Relaxed structures: NbSi5C3Ge3

Biaxial strain was applied to NbSi5C3Ge3 in the (0001) plane. Positive strain is tensile. Indices refer to the conventional cell of the ordered crystal (P3m1). The atoms and the rest of the lattice relaxed, so that the only stress is the imposed one.

NbSi5C3Ge3 (P3m1), relaxed in PBE (GPAW):
{"group": "P3m1", "cell": {"a": 3.47, "c": 18.471}, "sites": [["C", "1a", 0, 0, 0.7746], ["C", "1c", "2/3", "1/3", 0.2883], ["C", "1c", "2/3", "1/3", 0.6406], ["Ge", "1a", 0, 0, 0.125], ["Ge", "1a", 0, 0, 0.4671], ["Ge", "1c", "2/3", "1/3", 0.9346], ["Nb", "1a", 0, 0, 0.326], ["Si", "1a", 0, 0, 0.6705], ["Si", "1a", 0, 0, 0.9952], ["Si", "1c", "2/3", "1/3", 0.188], ["Si", "1c", "2/3", "1/3", 0.5365], ["Si", "1c", "2/3", "1/3", 0.8035]]}

NbSi5C3Ge3 (P3m1), +1.2% biaxial strain in the (0001) plane, relaxed in PBE (GPAW):
{"group": "P3m1", "cell": {"a": 3.513, "c": 18.292}, "sites": [["C", "1a", 0, 0, 0.7746], ["C", "1c", "2/3", "1/3", 0.2898], ["C", "1c", "2/3", "1/3", 0.6396], ["Ge", "1a", 0, 0, 0.1267], ["Ge", "1a", 0, 0, 0.4671], ["Ge", "1c", "2/3", "1/3", 0.9359], ["Nb", "1a", 0, 0, 0.325], ["Si", "1a", 0, 0, 0.6696], ["Si", "1a", 0, 0, 0.9953], ["Si", "1c", "2/3", "1/3", 0.1882], ["Si", "1c", "2/3", "1/3", 0.5344], ["Si", "1c", "2/3", "1/3", 0.8035]]}

NbSi5C3Ge3 (P3m1), +2.4% biaxial strain in the (0001) plane, relaxed in PBE (GPAW):
{"group": "P3m1", "cell": {"a": 3.555, "c": 18.139}, "sites": [["C", "1a", 0, 0, 0.7747], ["C", "1c", "2/3", "1/3", 0.2911], ["C", "1c", "2/3", "1/3", 0.6388], ["Ge", "1a", 0, 0, 0.128], ["Ge", "1a", 0, 0, 0.467], ["Ge", "1c", "2/3", "1/3", 0.9372], ["Nb", "1a", 0, 0, 0.3242], ["Si", "1a", 0, 0, 0.6689], ["Si", "1a", 0, 0, 0.9954], ["Si", "1c", "2/3", "1/3", 0.1883], ["Si", "1c", "2/3", "1/3", 0.5326], ["Si", "1c", "2/3", "1/3", 0.8037]]}

NbSi5C3Ge3 (P3m1), +3.6% biaxial strain in the (0001) plane, relaxed in PBE (GPAW):
{"group": "P3m1", "cell": {"a": 3.596, "c": 18.009}, "sites": [["C", "1a", 0, 0, 0.7749], ["C", "1c", "2/3", "1/3", 0.2922], ["C", "1c", "2/3", "1/3", 0.6381], ["Ge", "1a", 0, 0, 0.129], ["Ge", "1a", 0, 0, 0.4668], ["Ge", "1c", "2/3", "1/3", 0.9386], ["Nb", "1a", 0, 0, 0.3231], ["Si", "1a", 0, 0, 0.6685], ["Si", "1a", 0, 0, 0.9952], ["Si", "1c", "2/3", "1/3", 0.1884], ["Si", "1c", "2/3", "1/3", 0.5311], ["Si", "1c", "2/3", "1/3", 0.804]]}

NbSi5C3Ge3 (P3m1), +3.6% biaxial strain in the (0001) plane, other dimensions held, relaxed in PBE (GPAW) (doubtful):
{"group": "P3m1", "cell": {"a": 3.596, "c": 18.461}, "sites": [["C", "1a", 0, 0, 0.7739], ["C", "1c", "2/3", "1/3", 0.2909], ["C", "1c", "2/3", "1/3", 0.6378], ["Ge", "1a", 0, 0, 0.1289], ["Ge", "1a", 0, 0, 0.4671], ["Ge", "1c", "2/3", "1/3", 0.938], ["Nb", "1a", 0, 0, 0.3239], ["Si", "1a", 0, 0, 0.6689], ["Si", "1a", 0, 0, 0.9954], ["Si", "1c", "2/3", "1/3", 0.1887], ["Si", "1c", "2/3", "1/3", 0.5324], ["Si", "1c", "2/3", "1/3", 0.8041]]}
